Relaxed structures from a DFT study of Sn on Al's site in AlSb (F-43m)

They can include metastable forms and reference structures, such as a clean host or a free molecule. Learned potentials proposed many of the starting structures, and made any amorphous part.

A periodic cell (Al26Sb27Sn, charge -1), relaxed in DD-RSH-CAM:
54
Lattice="9.2372 0 -9.2372 0 9.2372 -9.2372 9.2372 9.2372 0" pbc="T T T"
Al 12.188 12.185 -18.367
Al 15.346 15.355 -18.398
Sb 10.467 10.513 -17.242
Sb 13.777 13.787 -16.942
Sb 16.815 16.852 -16.744
Al 12.17 9.371 -15.542
Al 9.346 12.19 -15.52
Al 15.375 12.329 -15.386
Al 12.338 15.378 -15.374
Al 9.267 6.157 -15.336
Al 6.153 9.286 -15.305
Sb 10.819 7.748 -13.864
Sb 13.783 10.776 -13.927
Sb 10.77 13.795 -13.929
Sb 7.745 10.836 -13.839
Sb 16.945 13.847 -13.84
Sb 13.882 16.935 -13.825
Al 15.36 9.337 -12.352
Al 9.315 15.363 -12.357
Al 9.291 3.129 -12.307
Al 6.192 6.162 -12.285
Al 12.333 6.205 -12.284
Al 3.167 9.285 -12.315
Al 9.256 9.251 -12.311
Al 6.198 12.35 -12.277
Al 12.327 12.333 -12.337
Sb 10.962 16.861 -10.881
Sb 7.725 7.719 -10.75
Sb 10.799 10.799 -10.764
Sb 16.876 10.941 -10.831
Sb 13.873 13.853 -10.767
Sb 10.829 4.63 -10.734
Sb 13.895 7.74 -10.747
Sb 4.638 10.836 -10.728
Sb 7.732 13.905 -10.742
Al 6.164 3.134 -9.181
Al 3.14 6.159 -9.206
Al 9.259 6.16 -9.215
Al 6.166 9.252 -9.217
Al 12.333 9.257 -9.213
Al 9.259 12.332 -9.219
Sb 4.613 7.75 -7.653
Sb 10.803 7.71 -7.674
Sb 7.714 10.799 -7.677
Sb 13.874 10.8 -7.662
Sb 10.8 13.883 -7.675
Sb 7.74 4.631 -7.642
Al 3.113 3.119 -6.123
Al 6.192 6.207 -6.138
Al 9.264 9.257 -6.143
Sb 4.656 4.669 -4.582
Sb 7.73 7.743 -4.578
Sb 10.813 10.799 -4.599
Sn 8.298 8.268 -0.928

A periodic cell (Al26Sb27Sn, net moment 1 μB), relaxed in DD-RSH-CAM:
54
Lattice="9.2372 0 -9.2372 0 9.2372 -9.2372 9.2372 9.2372 0" pbc="T T T"
Sb 10.838 10.852 -16.874
Sb 13.844 13.838 -16.946
Sb 16.792 16.851 -16.797
Al 12.307 15.373 -15.4
Sb 10.763 7.691 -13.856
Sb 7.683 10.773 -13.851
Sb 13.844 10.758 -13.867
Sb 10.76 13.836 -13.866
Sb 16.928 13.838 -13.866
Sb 13.848 16.911 -13.864
Al 9.225 9.23 -12.318
Al 12.307 12.301 -12.327
Al 15.387 15.375 -12.325
Sb 16.839 10.881 -10.87
Sb 10.914 16.849 -10.919
Sb 10.771 4.626 -10.786
Sb 7.684 7.686 -10.789
Sb 13.844 7.695 -10.774
Sb 4.62 10.773 -10.79
Sb 10.768 10.772 -10.785
Sb 13.847 13.838 -10.784
Sb 7.698 13.865 -10.774
Sn 9.21 18.411 -9.264
Al 6.129 3.09 -9.221
Al 15.368 6.137 -9.241
Al 9.229 6.158 -9.244
Al 6.155 9.23 -9.25
Al 12.301 9.231 -9.239
Al 9.229 12.307 -9.244
Al 12.333 15.37 -9.245
Sb 7.687 4.626 -7.703
Sb 4.618 7.69 -7.712
Sb 10.774 7.685 -7.699
Sb 7.688 10.771 -7.705
Sb 13.839 10.771 -7.698
Sb 10.762 13.863 -7.714
Al 9.203 3.08 -6.153
Al 6.148 6.153 -6.159
Al 3.079 9.205 -6.159
Al 9.233 9.231 -6.172
Al 6.147 12.3 -6.167
Al 12.299 12.316 -6.173
Al 15.345 9.242 -6.119
Al 9.231 15.372 -6.142
Sb 4.609 4.609 -4.626
Sb 7.698 7.695 -4.629
Sb 10.775 10.77 -4.634
Al 0.015 3.09 -3.106
Al 6.158 3.082 -3.077
Al 9.229 6.138 -3.104
Al 3.077 6.153 -3.087
Al 6.138 9.21 -3.097
Al 12.354 9.241 -3.129
Al 3.084 3.082 -0.031

A periodic cell (Al26Sb27Sn, charge +1), relaxed in HSE06:
54
Lattice="9.2372 0 -9.2372 0 9.2372 -9.2372 9.2372 9.2372 0" pbc="T T T"
Sb 13.858 13.874 -16.916
Sb 16.865 16.867 -16.867
Sb 10.869 10.871 -16.824
Sb 16.916 13.872 -13.855
Sb 10.764 7.706 -13.832
Sb 7.69 10.782 -13.844
Sb 13.85 10.797 -13.845
Sb 10.781 13.874 -13.836
Sb 13.847 16.933 -13.846
Al 6.155 6.17 -12.302
Al 12.306 6.157 -12.307
Al 9.226 9.248 -12.299
Al 12.3 12.316 -12.297
Sb 16.833 10.861 -10.864
Sb 10.76 4.634 -10.76
Sb 7.689 7.711 -10.768
Sb 13.83 7.706 -10.764
Sb 4.614 10.782 -10.767
Sb 10.765 10.786 -10.763
Sb 7.683 13.843 -10.774
Sb 13.839 13.873 -10.778
Sb 10.827 16.867 -10.832
Sn 9.235 0.041 -9.224
Al 6.12 3.114 -9.204
Al 3.092 6.137 -9.193
Al 9.229 6.18 -9.227
Al 6.159 9.248 -9.231
Al 12.3 9.248 -9.224
Al 9.229 12.318 -9.227
Sb 7.697 4.633 -7.697
Sb 4.625 7.706 -7.694
Sb 10.769 7.712 -7.688
Sb 7.693 10.785 -7.691
Sb 13.845 10.783 -7.689
Sb 10.774 13.846 -7.683
Al 6.15 6.156 -6.152
Al 12.304 6.172 -6.154
Al 9.232 9.248 -6.156
Al 6.159 12.316 -6.158
Al 6.125 0.023 -6.124
Al 3.082 3.082 -6.14
Al 9.203 3.117 -6.116
Al 0.027 6.138 -6.128
Al 3.104 9.198 -6.116
Sb 4.61 4.633 -4.609
Sb 7.692 7.704 -4.628
Sb 10.769 10.784 -4.614
Al 3.095 0.024 -3.095
Al 0.017 3.114 -3.101
Al 6.139 3.08 -3.08
Al 9.189 6.138 -3.092
Al 6.119 9.196 -3.101
Al 3.103 3.117 -0.018
Al 6.128 6.138 -0.03

A periodic cell (Al26Sb27Sn, charge +1), relaxed in DD-RSH-CAM:
54
Lattice="9.2372 0 -9.2372 0 9.2372 -9.2372 9.2372 9.2372 0" pbc="T T T"
Sb 13.858 13.875 -16.916
Sb 16.864 16.866 -16.866
Sb 10.872 10.874 -16.821
Sb 16.916 13.873 -13.855
Sb 10.764 7.706 -13.832
Sb 7.691 10.782 -13.844
Sb 13.85 10.798 -13.845
Sb 10.781 13.875 -13.836
Sb 13.847 16.933 -13.846
Al 6.154 6.17 -12.302
Al 12.306 6.156 -12.307
Al 9.226 9.248 -12.299
Al 12.3 12.316 -12.297
Sb 16.83 10.863 -10.867
Sb 10.76 4.635 -10.76
Sb 7.689 7.711 -10.768
Sb 13.83 7.706 -10.764
Sb 4.613 10.781 -10.767
Sb 10.765 10.786 -10.763
Sb 7.683 13.843 -10.774
Sb 13.839 13.873 -10.778
Sb 10.828 16.865 -10.833
Sn 9.235 0.043 -9.224
Al 6.119 3.114 -9.204
Al 3.092 6.137 -9.193
Al 9.229 6.18 -9.227
Al 6.159 9.247 -9.231
Al 12.3 9.248 -9.224
Al 9.229 12.318 -9.227
Sb 7.697 4.633 -7.697
Sb 4.625 7.706 -7.694
Sb 10.769 7.712 -7.687
Sb 7.693 10.786 -7.691
Sb 13.846 10.783 -7.689
Sb 10.774 13.845 -7.683
Al 6.15 6.155 -6.152
Al 12.304 6.171 -6.153
Al 9.232 9.248 -6.156
Al 6.159 12.316 -6.158
Al 6.126 0.022 -6.124
Al 3.082 3.081 -6.14
Al 9.203 3.117 -6.115
Al 0.027 6.138 -6.128
Al 3.104 9.197 -6.116
Sb 4.61 4.633 -4.609
Sb 7.692 7.704 -4.628
Sb 10.769 10.784 -4.614
Al 3.094 0.023 -3.095
Al 0.017 3.114 -3.101
Al 6.139 3.079 -3.08
Al 9.189 6.137 -3.092
Al 6.119 9.195 -3.102
Al 3.103 3.117 -0.017
Al 6.128 6.138 -0.031
